Relaxed structures: Ta3Co

In Ta3Co, one Co atom in 8 was replaced by Ni or Au. All runs used one cell of 32 atoms, in which the atoms and the lattice relaxed.

Ta3Co (Pm-3n), relaxed in PBEsol+SOC (our DFT code):
{"group": "Pm-3n", "cell": {"a": 5.022}, "sites": [["Co", "2a", 0, 0, 0], ["Ta", "6d", 0, 0.25, 0.5]]}

Ni substituting for Co in Ta3Co (Pm-3n), 1 in 8, relaxed in r2SCAN (our DFT code):
{"group": "Im-3", "cell": {"a": 10.104}, "sites": [["Co", "6b", 0, 0, 0.5], ["Co", "8c", 0.25, 0.25, 0.25], ["Ni", "2a", 0, 0, 0], ["Ta", "24g", 0, 0.1251, 0.2513], ["Ta", "24g", 0, 0.3749, 0.2499]]}

Ni substituting for Co in Ta3Co (Pm-3n), 1 in 8, relaxed in PBEsol (VASP):
{"group": "Im-3", "cell": {"a": 10.055}, "sites": [["Co", "6b", 0, 0, 0.5], ["Co", "8c", 0.25, 0.25, 0.25], ["Ni", "2a", 0, 0, 0], ["Ta", "24g", 0, 0.1251, 0.2512], ["Ta", "24g", 0, 0.3749, 0.2499]]}

Ni substituting for Co in Ta3Co (Pm-3n), 1 in 8, relaxed in PBEsol+SOC (our DFT code):
{"group": "Im-3", "cell": {"a": 10.048}, "sites": [["Co", "6b", 0, 0, 0.5], ["Co", "8c", 0.25, 0.25, 0.25], ["Ni", "2a", 0, 0, 0], ["Ta", "24g", 0, 0.1251, 0.2512], ["Ta", "24g", 0, 0.3749, 0.2498]]}

Au substituting for Co in Ta3Co (Pm-3n), 1 in 8, relaxed in r2SCAN (our DFT code):
{"group": "Im-3", "cell": {"a": 10.143}, "sites": [["Au", "2a", 0, 0, 0], ["Co", "6b", 0, 0, 0.5], ["Co", "8c", 0.25, 0.25, 0.25], ["Ta", "24g", 0, 0.1256, 0.2565], ["Ta", "24g", 0, 0.3747, 0.2496]]}

Au substituting for Co in Ta3Co (Pm-3n), 1 in 8, relaxed in PBEsol (VASP):
{"group": "Im-3", "cell": {"a": 10.093}, "sites": [["Au", "2a", 0, 0, 0], ["Co", "6b", 0, 0, 0.5], ["Co", "8c", 0.25, 0.25, 0.25], ["Ta", "24g", 0, 0.1257, 0.2564], ["Ta", "24g", 0, 0.3748, 0.2493]]}

Au substituting for Co in Ta3Co (Pm-3n), 1 in 8, relaxed in PBEsol+SOC (our DFT code):
{"group": "Im-3", "cell": {"a": 10.086}, "sites": [["Au", "2a", 0, 0, 0], ["Co", "6b", 0, 0, 0.5], ["Co", "8c", 0.25, 0.25, 0.25], ["Ta", "24g", 0, 0.1256, 0.2562], ["Ta", "24g", 0, 0.3748, 0.2494]]}
